Relaxed structures: BaSrTi2O6

Biaxial strain was applied to BaSrTi2O6 in the (100) plane. Positive strain is tensile. The atoms and the rest of the lattice relaxed, so that the only stress is the imposed one.

BaSrTi2O6 (Pm), +2.4% biaxial strain in the (100) plane, relaxed in PBEsol (GPAW) (doubtful):
{"group": "Pm", "cell": {"a": 3.881, "b": 4.028, "c": 8.09, "beta": 90.01}, "sites": [["Ba", "1a", 0.9962, 0, 0.9956], ["O", "1a", 0.4957, 0, 0.2647], ["O", "1a", 0.4957, 0, 0.7457], ["O", "1b", 0.4956, 0.5, 0.5078], ["O", "1b", 0.4958, 0.5, 0.0151], ["O", "1b", 0.9956, 0.5, 0.2677], ["O", "1b", 0.9957, 0.5, 0.7534], ["Sr", "1a", 0.9963, 0, 0.4917], ["Ti", "1b", 0.4963, 0.5, 0.7329], ["Ti", "1b", 0.4967, 0.5, 0.2455]]}

BaSrTi2O6 (Pm), +2.4% biaxial strain in the (100) plane, other dimensions held, relaxed in PBEsol (GPAW):
{"group": "Pm", "cell": {"a": 3.958, "b": 4.028, "c": 8.09, "beta": 90.11}, "sites": [["Ba", "1a", 0.9999, 0, 0.9958], ["O", "1a", 0.4899, 0, 0.7475], ["O", "1a", 0.4917, 0, 0.2653], ["O", "1b", 0.4885, 0.5, 0.508], ["O", "1b", 0.4932, 0.5, 0.0153], ["O", "1b", 0.9877, 0.5, 0.7507], ["O", "1b", 0.9887, 0.5, 0.2665], ["Sr", "1a", 0.0056, 0, 0.4919], ["Ti", "1b", 0.5061, 0.5, 0.7333], ["Ti", "1b", 0.5084, 0.5, 0.2459]]}
